Relaxed structures: MgLa

In MgLa, every Mg atom was replaced by Al, Ag or In. Each began in the structure of MgLa, and the atoms and the lattice relaxed within its symmetry.

MgLa (Pm-3m), relaxed in r2SCAN-L (VASP):
{"group": "Pm-3m", "cell": {"a": 3.95}, "sites": [["La", "1b", 0.5, 0.5, 0.5], ["Mg", "1a", 0, 0, 0]]}

MgLa (Pm-3m), relaxed in HSE06 (VASP):
{"group": "Pm-3m", "cell": {"a": 3.976}, "sites": [["La", "1b", 0.5, 0.5, 0.5], ["Mg", "1a", 0, 0, 0]]}

MgLa (Pm-3m), relaxed in HSE03 (VASP):
{"group": "Pm-3m", "cell": {"a": 3.977}, "sites": [["La", "1b", 0.5, 0.5, 0.5], ["Mg", "1a", 0, 0, 0]]}

AlLa (Pm-3m), relaxed in PBEsol (VASP):
{"group": "Pm-3m", "cell": {"a": 3.752}, "sites": [["Al", "1a", 0, 0, 0], ["La", "1b", 0.5, 0.5, 0.5]]}

AlLa (Pm-3m), relaxed in r2SCAN-L (VASP):
{"group": "Pm-3m", "cell": {"a": 3.796}, "sites": [["Al", "1a", 0, 0, 0], ["La", "1b", 0.5, 0.5, 0.5]]}

AlLa (Pm-3m), relaxed in HSE03 (VASP):
{"group": "Pm-3m", "cell": {"a": 3.803}, "sites": [["Al", "1a", 0, 0, 0], ["La", "1b", 0.5, 0.5, 0.5]]}

AlLa (Pm-3m), relaxed in AM05 (SIESTA):
{"group": "Pm-3m", "cell": {"a": 3.769}, "sites": [["Al", "1a", 0, 0, 0], ["La", "1b", 0.5, 0.5, 0.5]]}

AgLa (Pm-3m), relaxed in LDA (GPAW):
{"group": "Pm-3m", "cell": {"a": 3.709}, "sites": [["Ag", "1a", 0, 0, 0], ["La", "1b", 0.5, 0.5, 0.5]]}

AgLa (Pm-3m), relaxed in r2SCAN-L (VASP):
{"group": "Pm-3m", "cell": {"a": 3.825}, "sites": [["Ag", "1a", 0, 0, 0], ["La", "1b", 0.5, 0.5, 0.5]]}

AgLa (Pm-3m), relaxed in HSE03 (VASP):
{"group": "Pm-3m", "cell": {"a": 3.838}, "sites": [["Ag", "1a", 0, 0, 0], ["La", "1b", 0.5, 0.5, 0.5]]}

AgLa (Pm-3m), relaxed in AM05 (SIESTA):
{"group": "Pm-3m", "cell": {"a": 3.756}, "sites": [["Ag", "1a", 0, 0, 0], ["La", "1b", 0.5, 0.5, 0.5]]}

InLa (Pm-3m), relaxed in r2SCAN-L (VASP):
{"group": "Pm-3m", "cell": {"a": 3.956}, "sites": [["In", "1a", 0, 0, 0], ["La", "1b", 0.5, 0.5, 0.5]]}

InLa (Pm-3m), relaxed in HSE06 (VASP):
{"group": "Pm-3m", "cell": {"a": 3.938}, "sites": [["In", "1a", 0, 0, 0], ["La", "1b", 0.5, 0.5, 0.5]]}

InLa (Pm-3m), relaxed in HSE03 (VASP):
{"group": "Pm-3m", "cell": {"a": 3.946}, "sites": [["In", "1a", 0, 0, 0], ["La", "1b", 0.5, 0.5, 0.5]]}

InLa (Pm-3m), relaxed in AM05 (SIESTA):
{"group": "Pm-3m", "cell": {"a": 3.921}, "sites": [["In", "1a", 0, 0, 0], ["La", "1b", 0.5, 0.5, 0.5]]}

AgLa (Pm-3m), held on the lattice of MgLa, relaxed in PBEsol (VASP):
{"group": "Pm-3m", "cell": {"a": 3.905}, "sites": [["Ag", "1a", 0, 0, 0], ["La", "1b", 0.5, 0.5, 0.5]]}

AgLa (Pm-3m), held on the lattice of MgLa, relaxed in LDA (GPAW):
{"group": "Pm-3m", "cell": {"a": 3.859}, "sites": [["Ag", "1a", 0, 0, 0], ["La", "1b", 0.5, 0.5, 0.5]]}

AgLa (Pm-3m), held on the lattice of MgLa, relaxed in r2SCAN (VASP):
{"group": "Pm-3m", "cell": {"a": 3.973}, "sites": [["Ag", "1a", 0, 0, 0], ["La", "1b", 0.5, 0.5, 0.5]]}

AgLa (Pm-3m), held on the lattice of MgLa, relaxed in r2SCAN-L (VASP):
{"group": "Pm-3m", "cell": {"a": 3.95}, "sites": [["Ag", "1a", 0, 0, 0], ["La", "1b", 0.5, 0.5, 0.5]]}

AgLa (Pm-3m), held on the lattice of MgLa, relaxed in HSE06 (VASP):
{"group": "Pm-3m", "cell": {"a": 3.976}, "sites": [["Ag", "1a", 0, 0, 0], ["La", "1b", 0.5, 0.5, 0.5]]}

AgLa (Pm-3m), held on the lattice of MgLa, relaxed in HSE03 (VASP):
{"group": "Pm-3m", "cell": {"a": 3.977}, "sites": [["Ag", "1a", 0, 0, 0], ["La", "1b", 0.5, 0.5, 0.5]]}

AgLa (Pm-3m), held on the lattice of MgLa, relaxed in AM05 (SIESTA):
{"group": "Pm-3m", "cell": {"a": 3.916}, "sites": [["Ag", "1a", 0, 0, 0], ["La", "1b", 0.5, 0.5, 0.5]]}
